Relaxed structures: BaCF

Films of BaCF with (010) faces were cut to different thicknesses. Each has the bulk's composition, and bare surfaces. Indices refer to the conventional cell of the ordered crystal (C2/m). The in-plane lattice was held at the bulk's, and all atoms relaxed.

The (010) surface of BaCF (C2/m), 4.3 Å film, relaxed in HSE06:
12
Lattice="7.6586 -0.0117 0 -0.6119 7.6927 0 0 0 15.1682" pbc="T T F"
C 7.201 0.416 6.519
C -0.155 7.265 6.519
F 2.821 2.619 6.598
F 4.225 5.061 6.598
Ba 5.407 2.701 6.8
Ba 1.64 4.98 6.8
Ba 1.946 1.134 8.368
Ba 5.101 6.547 8.368
F 4.531 1.215 8.571
C 0.151 3.418 8.649
C 6.896 4.263 8.649
F 2.515 6.466 8.571

The (010) surface of BaCF (C2/m), 4.3 Å film, relaxed in PBEsol:
12
Lattice="7.6059 0 0 -0.5962 7.579 0 0 0 15.1682" pbc="T T F"
C 7.13 0.414 6.545
C -0.12 7.165 6.545
F 2.808 2.566 6.592
F 4.202 5.013 6.592
Ba 5.363 2.675 6.795
Ba 1.646 4.904 6.795
Ba 1.944 1.115 8.373
Ba 5.065 6.464 8.373
F 4.5 1.224 8.576
C 0.178 3.375 8.623
C 6.832 4.204 8.623
F 2.51 6.355 8.576

The (010) surface of BaCF (C2/m), 4.3 Å film, relaxed in r2SCAN:
12
Lattice="7.6586 -0.0195 0 -0.6197 7.6908 0 0 0 15.1682" pbc="T T F"
C 7.2 0.409 6.506
C -0.161 7.262 6.506
F 2.818 2.614 6.603
F 4.221 5.058 6.603
Ba 5.403 2.701 6.785
Ba 1.636 4.97 6.785
Ba 1.946 1.125 8.383
Ba 5.093 6.547 8.383
F 4.531 1.212 8.566
F 2.508 6.459 8.566
C 0.149 3.417 8.662
C 6.89 4.254 8.662

The (010) surface of BaCF (C2/m), 4.3 Å film, relaxed in r2SCAN+rVV10:
12
Lattice="7.6234 -0.0292 0 -0.6267 7.6485 0 0 0 15.1682" pbc="T T F"
C 7.167 0.402 6.5
C -0.17 7.217 6.5
F 2.799 2.586 6.601
F 4.197 5.033 6.601
Ba 5.375 2.686 6.776
Ba 1.622 4.933 6.776
Ba 1.935 1.109 8.392
Ba 5.062 6.51 8.392
F 4.511 1.209 8.568
F 2.486 6.41 8.568
C 0.143 3.393 8.669
C 6.854 4.226 8.669

The (010) surface of BaCF (C2/m), 6.5 Å film, relaxed in HSE06:
18
Lattice="7.6586 -0.0117 0 -0.6119 7.6927 0 0 0 17.3364" pbc="T T F"
C 7.206 0.421 6.541
C -0.159 7.26 6.541
Ba 5.245 2.576 6.604
F 2.719 2.654 6.621
F 4.327 5.027 6.621
Ba 1.802 5.105 6.604
Ba 1.75 1.216 8.668
F 4.524 1.281 8.668
C 6.73 3.806 8.668
C 0.317 3.875 8.668
F 2.522 6.4 8.668
Ba 5.297 6.465 8.668
Ba 5.245 2.576 10.733
F 2.719 2.654 10.715
F 4.327 5.027 10.715
Ba 1.802 5.105 10.733
C 7.206 0.421 10.796
C -0.159 7.26 10.796

The (010) surface of BaCF (C2/m), 6.5 Å film, relaxed in PBEsol:
18
Lattice="7.6059 0 0 -0.5962 7.579 0 0 0 17.3364" pbc="T T F"
C 7.148 0.435 6.575
F 2.707 2.598 6.639
Ba 5.211 2.56 6.624
Ba 1.799 5.019 6.624
F 4.303 4.981 6.639
C -0.138 7.144 6.575
Ba 1.752 1.186 8.668
F 4.502 1.271 8.668
C 0.33 3.804 8.668
C 6.679 3.775 8.668
F 2.508 6.308 8.668
Ba 5.258 6.393 8.668
F 2.707 2.598 10.698
Ba 5.211 2.56 10.713
Ba 1.799 5.019 10.713
F 4.303 4.981 10.698
C 7.148 0.435 10.761
C -0.138 7.144 10.761

The (010) surface of BaCF (C2/m), 6.5 Å film, relaxed in r2SCAN:
18
Lattice="7.6586 -0.0195 0 -0.6197 7.6908 0 0 0 17.3364" pbc="T T F"
C 7.21 0.42 6.532
C -0.171 7.251 6.532
F 2.722 2.642 6.631
Ba 5.249 2.583 6.598
F 4.317 5.029 6.631
Ba 1.79 5.089 6.598
Ba 1.769 1.199 8.668
F 4.532 1.271 8.668
C 0.315 3.847 8.668
C 6.724 3.824 8.668
F 2.507 6.4 8.668
Ba 5.269 6.472 8.668
F 2.722 2.642 10.705
Ba 5.249 2.583 10.738
F 4.317 5.029 10.705
Ba 1.79 5.089 10.738
C 7.21 0.42 10.804
C -0.171 7.251 10.804

The (010) surface of BaCF (C2/m), 6.5 Å film, relaxed in r2SCAN+rVV10:
18
Lattice="7.6234 -0.0292 0 -0.6267 7.6485 0 0 0 17.3364" pbc="T T F"
C 7.182 0.417 6.533
C -0.185 7.202 6.533
F 2.71 2.613 6.633
Ba 5.23 2.574 6.599
Ba 1.767 5.046 6.599
F 4.287 5.007 6.633
Ba 1.77 1.178 8.668
F 4.519 1.263 8.668
C 0.311 3.798 8.668
C 6.685 3.821 8.668
F 2.478 6.356 8.668
Ba 5.227 6.441 8.668
F 2.71 2.613 10.703
Ba 5.23 2.574 10.737
Ba 1.767 5.046 10.737
F 4.287 5.007 10.703
C 7.182 0.417 10.803
C -0.185 7.202 10.803

The (010) surface of BaCF (C2/m), 8.7 Å film, relaxed in HSE06:
24
Lattice="7.6586 -0.0117 0 -0.6119 7.6927 0 0 0 19.5046" pbc="T T F"
C 7.218 0.434 6.528
C -0.171 7.247 6.528
F 2.8 2.614 6.577
F 4.246 5.067 6.577
Ba 5.331 2.661 6.657
Ba 1.715 5.02 6.657
Ba 1.895 1.152 8.533
Ba 5.151 6.529 8.533
F 4.592 1.329 8.659
C 0.273 3.612 8.653
C 6.774 4.069 8.653
F 2.455 6.352 8.659
F 2.761 2.506 10.846
F 4.286 5.175 10.846
C 7.08 0.222 10.852
C -0.033 7.459 10.852
Ba 5.457 2.683 10.972
Ba 1.59 4.998 10.972
Ba 2.021 1.174 12.847
Ba 5.025 6.507 12.847
F 4.552 1.221 12.928
F 2.494 6.46 12.928
C 0.135 3.401 12.976
C 6.912 4.28 12.976

The (010) surface of BaCF (C2/m), 8.7 Å film, relaxed in r2SCAN:
24
Lattice="7.6586 -0.0195 0 -0.6197 7.6908 0 0 0 19.5046" pbc="T T F"
C 7.221 0.431 6.525
C -0.182 7.24 6.525
F 2.798 2.608 6.586
F 4.241 5.063 6.586
Ba 5.331 2.663 6.65
Ba 1.708 5.008 6.65
Ba 1.904 1.142 8.544
Ba 5.135 6.529 8.544
F 4.592 1.328 8.667
C 0.266 3.6 8.658
C 6.773 4.071 8.658
F 2.447 6.343 8.667
C 7.083 0.226 10.847
F 2.756 2.498 10.838
F 4.282 5.173 10.838
C -0.044 7.446 10.847
Ba 5.445 2.683 10.96
Ba 1.594 4.988 10.96
Ba 2.018 1.163 12.854
F 4.551 1.217 12.919
F 2.488 6.454 12.919
Ba 5.021 6.509 12.854
C 0.128 3.395 12.98
C 6.911 4.277 12.98

The (010) surface of BaCF (C2/m), 8.7 Å film, relaxed in r2SCAN+rVV10:
24
Lattice="7.6234 -0.0292 0 -0.6267 7.6485 0 0 0 19.5046" pbc="T T F"
C 7.194 0.429 6.532
C -0.197 7.19 6.532
F 2.781 2.582 6.594
F 4.216 5.038 6.594
Ba 5.307 2.651 6.655
Ba 1.689 4.969 6.655
Ba 1.896 1.126 8.555
Ba 5.101 6.494 8.555
F 4.572 1.321 8.675
C 0.258 3.569 8.666
C 6.738 4.051 8.666
F 2.424 6.298 8.675
C 7.052 0.226 10.839
F 2.738 2.474 10.83
F 4.259 5.145 10.83
C -0.055 7.393 10.839
Ba 5.414 2.669 10.95
Ba 1.582 4.95 10.95
Ba 2.003 1.145 12.849
Ba 4.994 6.475 12.849
F 4.529 1.213 12.91
F 2.468 6.406 12.91
C 0.116 3.366 12.972
C 6.88 4.254 12.972

The (010) surface of BaCF (C2/m), 10.8 Å film, relaxed in HSE06:
30
Lattice="7.6586 -0.0117 0 -0.6119 7.6927 0 0 0 21.6728" pbc="T T F"
C 7.215 0.431 6.522
C -0.168 7.25 6.522
F 2.776 2.621 6.576
Ba 5.305 2.637 6.61
Ba 1.742 5.044 6.61
F 4.271 5.06 6.576
Ba 1.849 1.167 8.569
F 4.562 1.314 8.63
C 0.297 3.685 8.622
C 6.75 3.996 8.622
F 2.484 6.367 8.63
Ba 5.198 6.514 8.569
C 7.135 0.33 10.836
F 2.712 2.494 10.836
Ba 5.335 2.654 10.836
Ba 1.711 5.027 10.836
F 4.335 5.187 10.836
C -0.088 7.351 10.836
F 4.562 1.314 13.043
F 2.484 6.367 13.043
Ba 1.849 1.167 13.104
C 0.297 3.685 13.051
C 6.75 3.996 13.051
Ba 5.198 6.514 13.104
F 2.776 2.621 15.097
Ba 5.305 2.637 15.063
Ba 1.742 5.044 15.063
F 4.271 5.06 15.097
C 7.215 0.431 15.151
C -0.168 7.25 15.151

The (010) surface of BaCF (C2/m), 10.8 Å film, relaxed in r2SCAN+rVV10:
30
Lattice="7.6234 -0.0292 0 -0.6267 7.6485 0 0 0 21.6728" pbc="T T F"
C 7.192 0.428 6.529
C -0.195 7.192 6.529
F 2.76 2.588 6.604
Ba 5.284 2.63 6.618
Ba 1.713 4.99 6.618
F 4.237 5.032 6.604
Ba 1.854 1.136 8.592
F 4.545 1.299 8.645
C 0.282 3.63 8.643
C 6.715 3.99 8.643
F 2.452 6.32 8.645
Ba 5.143 6.483 8.592
C 7.11 0.33 10.836
F 2.694 2.458 10.836
Ba 5.307 2.645 10.836
Ba 1.69 4.974 10.836
F 4.302 5.161 10.836
C -0.113 7.289 10.836
F 4.545 1.299 13.028
C 0.282 3.63 13.03
C 6.715 3.99 13.03
F 2.452 6.32 13.028
Ba 1.854 1.136 13.081
Ba 5.143 6.483 13.081
C 7.192 0.428 15.144
F 2.76 2.588 15.069
Ba 5.284 2.63 15.054
Ba 1.713 4.99 15.054
F 4.237 5.032 15.069
C -0.195 7.192 15.144
